Relaxed structures: VOF

Films of VOF were cut with (001) or (100) faces. Each has the bulk's composition, and bare surfaces. Indices refer to the conventional cell of the ordered crystal (Pnma). The in-plane lattice was held at the bulk's, and all atoms relaxed.

VOF (Pnma), spin-polarized, relaxed in HSE06:
{"group": "Pnma", "cell": {"a": 7.091, "b": 3.238, "c": 5.15}, "sites": [["F", "4c", 0.1161, 0.75, 0.3833], ["O", "4c", 0.1253, 0.75, 0.8979], ["V", "4c", 0.1552, 0.25, 0.1341]]}

VOF (Pnma), spin-polarized, relaxed in PBEsol:
{"group": "Pnma", "cell": {"a": 7.026, "b": 3.215, "c": 5.128}, "sites": [["F", "4c", 0.1119, 0.75, 0.3785], ["O", "4c", 0.1286, 0.75, 0.8936], ["V", "4c", 0.1529, 0.25, 0.1286]]}

VOF (Pnma), spin-polarized, relaxed in r2SCAN:
{"group": "Pnma", "cell": {"a": 7.07, "b": 3.24, "c": 5.148}, "sites": [["F", "4c", 0.1134, 0.75, 0.3828], ["O", "4c", 0.1266, 0.75, 0.8969], ["V", "4c", 0.1558, 0.25, 0.1331]]}

The (001) surface of VOF (Pnma), 10.3 Å film, spin-polarized, relaxed in HSE06:
24
Lattice="7.0919 0 0 0 3.2381 0 0 0 22.1634" pbc="T T F"
F 2.952 0.81 6.488
O 0.836 2.429 6.483
V 6.366 2.429 7.015
V 2.549 2.429 7.642
F 6.331 0.81 8.044
O 4.515 2.429 8.024
O 2.652 0.81 8.958
F 0.831 2.429 9.094
V 4.578 0.81 9.26
V 1.104 0.81 10.356
F 4.336 2.429 10.531
O 6.183 0.81 10.586
F 2.756 0.81 11.633
O 0.909 2.429 11.577
V 5.988 2.429 11.807
V 2.514 2.429 12.903
F 6.261 0.81 13.07
O 4.44 2.429 13.205
O 2.577 0.81 14.14
F 0.761 2.429 14.12
V 4.543 0.81 14.521
V 0.726 0.81 15.148
O 6.256 0.81 15.68
F 4.14 2.429 15.676

The (001) surface of VOF (Pnma), 10.3 Å film, spin-polarized, relaxed in PBEsol:
24
Lattice="7.0263 0 0 0 3.2149 0 0 0 22.1634" pbc="T T F"
F 2.998 0.804 6.537
O 0.95 2.411 6.684
V 6.287 2.411 6.889
V 2.534 2.411 7.671
F 6.329 0.804 8.018
O 4.524 2.411 7.994
O 2.618 0.804 8.96
V 4.56 0.804 9.197
F 0.829 2.411 9.194
V 1.09 0.804 10.401
O 6.118 0.804 10.547
F 4.282 2.411 10.484
O 0.909 2.411 11.617
F 2.744 0.804 11.679
V 5.936 2.411 11.763
F 6.197 0.804 12.969
V 2.466 2.411 12.967
O 4.408 2.411 13.203
F 0.698 2.411 14.146
O 2.503 0.804 14.17
V 4.492 0.804 14.492
V 0.739 0.804 15.274
O 6.077 0.804 15.479
F 4.029 2.411 15.626

The (001) surface of VOF (Pnma), 10.3 Å film, spin-polarized, relaxed in r2SCAN:
24
Lattice="7.0717 0 0 0 3.2399 0 0 0 22.1634" pbc="T T F"
F 2.865 0.81 6.527
O 0.807 2.43 6.609
V 6.233 2.43 6.881
V 2.472 2.43 7.687
F 6.326 0.81 8.024
O 4.494 2.43 7.979
O 2.644 0.81 8.981
F 0.843 2.43 9.122
V 4.594 0.81 9.221
V 1.113 0.81 10.379
F 4.314 2.43 10.496
O 6.163 0.81 10.566
O 0.909 2.43 11.597
F 2.758 0.81 11.667
V 5.959 2.43 11.784
V 2.478 2.43 12.942
F 6.229 0.81 13.041
O 4.428 2.43 13.182
F 0.746 2.43 14.139
O 2.577 0.81 14.184
V 4.599 0.81 14.477
V 0.838 0.81 15.283
O 6.265 0.81 15.555
F 4.207 2.43 15.636

The (100) surface of VOF (Pnma), 10.5 Å film, spin-polarized, relaxed in HSE06:
18
Lattice="3.2381 0 0 0 5.1504 0 0 0 21.9676" pbc="T T F"
F 0.81 4.555 6.35
O 0.81 2.127 6.715
V 2.429 3.193 6.917
V 0.81 0.689 8.094
O 2.429 4.599 8.303
F 2.429 1.924 8.486
F 0.81 3.178 10.036
O 0.81 0.516 10.103
V 2.429 4.457 10.322
V 0.81 1.881 11.646
F 2.429 0.603 11.931
O 2.429 3.092 11.865
F 0.81 4.499 13.481
O 0.81 2.024 13.664
V 2.429 3.264 13.873
V 0.81 0.618 15.05
O 2.429 4.702 15.253
F 2.429 1.979 15.618

The (100) surface of VOF (Pnma), 10.5 Å film, spin-polarized, relaxed in PBEsol:
18
Lattice="3.2149 0 0 0 5.128 0 0 0 21.9676" pbc="T T F"
F 0.804 4.472 6.338
O 0.804 2.08 6.769
V 2.411 3.151 6.943
V 0.804 0.674 8.143
O 2.411 4.591 8.29
F 2.411 1.93 8.537
F 0.804 3.202 10.02
O 0.804 0.548 10.123
V 2.411 4.48 10.304
V 0.804 1.916 11.663
O 2.411 3.112 11.845
F 2.411 0.638 11.947
F 0.804 4.494 13.431
O 0.804 2.027 13.678
V 2.411 3.238 13.825
V 0.804 0.587 15.025
O 2.411 4.644 15.198
F 2.411 1.908 15.629

The (100) surface of VOF (Pnma), 10.5 Å film, spin-polarized, relaxed in r2SCAN:
18
Lattice="3.2399 0 0 0 5.1475 0 0 0 21.9676" pbc="T T F"
F 0.81 4.547 6.348
O 0.81 2.115 6.721
V 2.43 3.187 6.923
V 0.81 0.684 8.101
O 2.43 4.595 8.303
F 2.43 1.926 8.503
F 0.81 3.181 10.019
O 0.81 0.526 10.113
V 2.43 4.462 10.326
V 0.81 1.888 11.642
F 2.43 0.607 11.949
O 2.43 3.099 11.854
F 0.81 4.5 13.465
O 0.81 2.022 13.665
V 2.43 3.258 13.867
V 0.81 0.613 15.045
O 2.43 4.689 15.246
F 2.43 1.973 15.619
